Cr3HfCN3 (P4/mmm)

Cr3HfCN3 was modelled from Ti3HfCN3 (P4/mmm; itself made from TiN by substitution) by replacing Ti by Cr.

We optimised the atoms and lattice with plane-wave r2SCAN in our DFT code, keeping the symmetry. For comparison we relaxed it with the hybrid HSE06 (our DFT code) and PBEsol (GPAW).

Computing times, on virtual CPUs of a shared AMD EPYC server
Method | k-points | One run
r2SCAN (our DFT code) | 9×9×9 | 71 s on 1 CPU
r2SCAN (VASP) | 9×9×9 | not given
PBEsol (GPAW) | 9×9×9 | not given
v2-sregTM (VASP) | 9×9×9 | not given
HSE06 (our DFT code) | 7×7×7 | 54 s on 6 CPUs
HSE06 (VASP) | 8×8×8 | not given
PBEsol+DMFT (w2dynamics) | 12×12×12 | not given
One run is the wall time to compute the 8-atom cell from scratch, at fixed geometry with those k-points, plus any analysis of its bands, orbitals and charges, which differs between methods. HSE06 (VASP) takes its exact exchange from every second k-point along each axis. DMFT's k-points and times are for primitive cells, which can have fewer atoms, and one run covers its bands and all the iterations of its loop.

A machine-learned potential finds that this structure, once disturbed, distorts and gains at least 5 meV per atom. r2SCAN tends to overstate a metal's moments. The formation energy's elemental references include diamond-cubic C. HSE06 tends to make a metal's bands too wide and its moments too large, so a GGA is often nearer to measurement. The density of states is a broadened average over interpolated bands, and can be 20% or more from the value at the Fermi level itself. The spins were started parallel, and another order may lie lower.

Formation energy (eV/atom): r2SCAN gives −0.821, HSE06 gives −0.726, PBEsol gives −0.570
Spin moment per atom (μB): r2SCAN gives 1.05, HSE06 gives 1.07, PBEsol gives 0.92
Volume per atom (Å³): r2SCAN gives 9.99, HSE06 gives 9.97, PBEsol gives 9.63
Bulk modulus (GPa): HSE06 gives 256
Density of states at E_F (states/eV per atom): r2SCAN gives 0.20, HSE06 gives 0.09, PBEsol gives 0.63

It has no band gap in r2SCAN. It has none in HSE06 either. Dynamical mean-field theory (PBEsol+DMFT in w2dynamics; U = 5.7 eV and J = 0.7 eV on Cr d; a static U of 6 eV on N p) describes the paramagnet at 600 K. Such results depend on U and J, and some true Mott insulators stay metals. The paramagnet is a bad metal, in which d electrons of Cr scatter too strongly to form quasiparticles, so it has no mass enhancement. It has unscreened d moments of up to 2.9 μB.

At 0 K, HSE06 finds no imaginary vibration at the zone centre, though the machine-learned potential PET-OMat-S finds it unstable, with imaginary vibration at the zone centre (down to 189i cm⁻¹).

The crystal is tetragonal (P4/mmm). Its primitive cell in fractional coordinates:
a, b, c = 4.295, 4.295, 4.332 Å; α, β, γ = 90°, 90°, 90°
C 0 0 0.5
N 0.5 0.5 0.5
N 0 0.5 0
N 0.5 0 0
Cr 0.5 0 0.5
Cr 0 0.5 0.5
Cr 0.5 0.5 0
Hf 0 0 0